Trigonal CoHgAsBr from first principles

This crystal was built from MgCdAsBr (P3m1; itself made from MgTe by substitution) by replacing Cd by Hg, then replacing Mg by Co.

Structure relaxed by PBE in the program Quantum ESPRESSO. Also run on that structure: MS2 (VASP). Relaxed separately: the machine-learned potential SevenNet-l3i5 and PBEsol (VASP).

Computing times, on virtual CPUs of a shared server
Method | k-points | One run
PBE (Quantum ESPRESSO) | 10×10×5 | 2 min on 4 CPUs
PBEsol (VASP) | 10×10×5 | not given
MS2 (VASP) | 10×10×5 | not given
SevenNet-l3i5 | n/a | under 1 s on 1 CPU
One run is the wall time to compute the 4-atom cell from scratch, at fixed geometry with those k-points, plus any analysis of its bands, orbitals and charges, which differs between methods.

The cell's proportions changed by 41% as it relaxed. The density of states is a broadened average over interpolated bands, and can be 20% or more from the value at the Fermi level itself. The orbitals' densities at the program's own Fermi level add up to more than the PBE density of states. Two such values in three are over 10% too low, and some by half. The properties listed below are for a state with no moment on Co. The formation energy's elemental references include the Br2 molecule. The Fermi velocity is from interpolated bands, which at times puts it 10 to 20% too low.

Property | PBE | SevenNet-l3i5 | MS2 | PBEsol
Formation energy (eV/atom) | −0.069 | −0.039 | n/a | −0.087
Volume per atom (Å³) | 23.44 | 23.71 | n/a | 21.66
Bulk modulus (GPa) | n/a | 27 | n/a | n/a
Density of states at E_F (states/eV per atom) | 0.46 | n/a | 0.37 | 0.40
Mean Fermi velocity (10⁵ m/s) | 2.7 | n/a | 3.3 | 3.0

It has no band gap in PBE, and the states at the Fermi level are mainly Co d.

At 0 K, SevenNet-l3i5 finds no imaginary vibration in a supercell of 16 atoms.

The crystal is trigonal (P3m1). Its primitive cell in fractional coordinates:
a, b, c = 3.63, 3.63, 8.217 Å; α, β, γ = 90°, 90°, 120°
Co 0.6667 0.3333 0.5018
As 0.3333 0.6667 0.3951
Br 0.6667 0.3333 0.781
Hg 0.3333 0.6667 0.0621